Trigonal HfRu3Nb2N6 from first principles

This crystal was derived from HfZr3Nb2N6 (P3m1; itself made from NbN by substitution) by replacing Zr by Ru.

The geometry is from PBEsol (our DFT code, 420 eV cutoff) under symmetry constraints. Single-point runs followed with r2SCAN+SOC (our DFT code). Values from the machine-learned potential MACE-MPA-0 follow a separate relaxation.

Computing times, on virtual CPUs of a shared Intel Xeon (Granite Rapids) server
Method | k-points | One run
PBEsol (our DFT code) | 12×12×2 | 99 s on 1 CPU
r2SCAN+SOC (our DFT code) | 12×12×2 | 9.1 min on 2 CPUs
MACE-MPA-0 | n/a | under 1 s on 1 CPU
One run is the wall time to compute the 12-atom cell from scratch, at fixed geometry with those k-points, plus any analysis of its bands, orbitals and charges, which differs between methods.

A machine-learned potential finds that this structure, once disturbed, distorts and gains at least 173 meV per atom. The density of states is a broadened average over interpolated bands, and can be 20% or more from the value at the Fermi level itself.

The crystal is trigonal (P3m1). Its primitive cell in extended XYZ format, in Å:
12
Lattice="-1.5827 2.7413 0 -1.5827 -2.7413 0 0 0 14.1814" pbc="T T T"
N 0 0 13.937
N -1.583 0.914 11.53
N -1.583 -0.914 9.28
N 0 0 7.216
N -1.583 0.914 4.907
N -1.583 -0.914 2.312
Ru -1.583 -0.914 13.082
Ru 0 0 10.69
Ru -1.583 0.914 8.328
Nb -1.583 -0.914 6.171
Nb 0 0 3.65
Hf -1.583 0.914 1.076

Property | PBEsol | r2SCAN+SOC | MACE-MPA-0
Formation energy (eV/atom) | −0.417 | n/a | −0.341
Volume per atom (Å³) | 10.25 | n/a | 11.47
Density of states within 0.4 eV of E_F (states/eV per atom) | 0.45 | 0.41 | n/a

It has no band gap in PBEsol. In VASP, PBEsol gives a formation energy of −0.472 eV/atom.

At 0 K, MACE-MPA-0 finds it unstable, with imaginary vibration at the zone centre (down to 87i cm⁻¹).